Relaxed structures: ZrSSe

In ZrSSe, every Zr atom was replaced by Ti, Mo, Sn or Hf. Each began in the structure of ZrSSe, and the atoms and the lattice relaxed within its symmetry.

ZrSSe (P21/m), relaxed in r2SCAN+rVV10:
{"group": "P2_1/m", "cell": {"a": 6.073, "b": 3.732, "c": 6.459, "beta": 90.66}, "sites": [["S", "2e", 0.2353, 0.75, 0.0859], ["Se", "2e", 0.2603, 0.25, 0.5865], ["Zr", "2e", 0.0046, 0.25, 0.2452]]}

TiSSe (P21/m), relaxed in r2SCAN+rVV10:
{"group": "P2_1/m", "cell": {"a": 5.98, "b": 3.473, "c": 6.017, "beta": 90.86}, "sites": [["S", "2e", 0.2328, 0.75, 0.0875], ["Se", "2e", 0.2573, 0.25, 0.5865], ["Ti", "2e", 0.0041, 0.25, 0.2429]]}

TiSSe (P21/m), relaxed in rVV10:
{"group": "P2_1/m", "cell": {"a": 5.956, "b": 3.508, "c": 6.073, "beta": 91.03}, "sites": [["S", "2e", 0.2368, 0.75, 0.0884], ["Se", "2e", 0.2627, 0.25, 0.5874], ["Ti", "2e", 0.0054, 0.25, 0.2421]]}

MoSSe (P21/m), held on the lattice of ZrSSe, relaxed in r2SCAN+rVV10:
{"group": "P2_1/m", "cell": {"a": 6.073, "b": 3.734, "c": 6.458, "beta": 90.64}, "sites": [["Mo", "2e", 0.0077, 0.25, 0.1829], ["S", "2e", 0.2532, 0.75, 0.0929], ["Se", "2e", 0.2045, 0.25, 0.5939]]}

MoSSe (P21/m), held on the lattice of ZrSSe, relaxed in rVV10:
{"group": "P2_1/m", "cell": {"a": 6.057, "b": 3.766, "c": 6.509, "beta": 90.76}, "sites": [["Mo", "2e", 0.0091, 0.25, 0.1821], ["S", "2e", 0.2587, 0.75, 0.0953], ["Se", "2e", 0.2115, 0.25, 0.5915]]}
